Relaxed structures: Pt7Pd

In Pt7Pd, every Pd atom was replaced by Ni or Sb. Each began in the structure of Pt7Pd, and the atoms and the lattice relaxed within its symmetry.

Pt7Pd (Fm-3m), relaxed in LDA (VASP):
{"group": "Fm-3m", "cell": {"a": 7.786}, "sites": [["Pd", "4a", 0, 0, 0], ["Pt", "4b", 0, 0, 0.5], ["Pt", "24d", 0, 0.25, 0.25]]}

Pt7Pd (Fm-3m), relaxed in rMS-RPBEl (VASP):
{"group": "Fm-3m", "cell": {"a": 7.816}, "sites": [["Pd", "4a", 0, 0, 0], ["Pt", "4b", 0, 0, 0.5], ["Pt", "24d", 0, 0.25, 0.25]]}

Pt7Ni (Fm-3m), spin-polarized, relaxed in LDA (VASP):
{"group": "Fm-3m", "cell": {"a": 7.716}, "sites": [["Ni", "4a", 0, 0, 0], ["Pt", "4b", 0, 0, 0.5], ["Pt", "24d", 0, 0.25, 0.25]]}

Pt7Ni (Fm-3m), spin-polarized, relaxed in rMS-RPBEl (VASP):
{"group": "Fm-3m", "cell": {"a": 7.75}, "sites": [["Ni", "4a", 0, 0, 0], ["Pt", "4b", 0, 0, 0.5], ["Pt", "24d", 0, 0.25, 0.25]]}

Pt7Ni (Fm-3m), spin-polarized, relaxed in HSE06 (our DFT code):
{"group": "Fm-3m", "cell": {"a": 7.795}, "sites": [["Ni", "4a", 0, 0, 0], ["Pt", "4b", 0, 0, 0.5], ["Pt", "24d", 0, 0.25, 0.25]]}

Pt7Sb (Fm-3m), relaxed in LDA (VASP):
{"group": "Fm-3m", "cell": {"a": 7.91}, "sites": [["Pt", "4b", 0, 0, 0.5], ["Pt", "24d", 0, 0.25, 0.25], ["Sb", "4a", 0, 0, 0]]}

Pt7Sb (Fm-3m), relaxed in rMS-RPBEl (VASP):
{"group": "Fm-3m", "cell": {"a": 7.936}, "sites": [["Pt", "4b", 0, 0, 0.5], ["Pt", "24d", 0, 0.25, 0.25], ["Sb", "4a", 0, 0, 0]]}

Pt7Sb (Fm-3m), relaxed in HSE06 (our DFT code):
{"group": "Fm-3m", "cell": {"a": 7.957}, "sites": [["Pt", "4b", 0, 0, 0.5], ["Pt", "24d", 0, 0.25, 0.25], ["Sb", "4a", 0, 0, 0]]}
